Relaxed structures: Mg2ZrTiO6

The crystal structure of Mg2ZrTiO6 at 5 GPa was changed from P4/mmm to I4mm or Cmmm. The composition was held, and the atoms and the lattice relaxed at 5 GPa within each structure's symmetry.

Mg2ZrTiO6 (I4mm), at 5 GPa, relaxed in PBE (Quantum ESPRESSO):
{"group": "I4mm", "cell": {"a": 5.327, "c": 9.113}, "sites": [["Mg", "4b", 0, 0.5, 0.43], ["O", "2a", 0, 0, 0.0468], ["O", "2a", 0, 0, 0.5797], ["O", "8c", 0.2463, 0.2463, 0.8334], ["Ti", "2a", 0, 0, 0.7706], ["Zr", "2a", 0, 0, 0.2531]]}
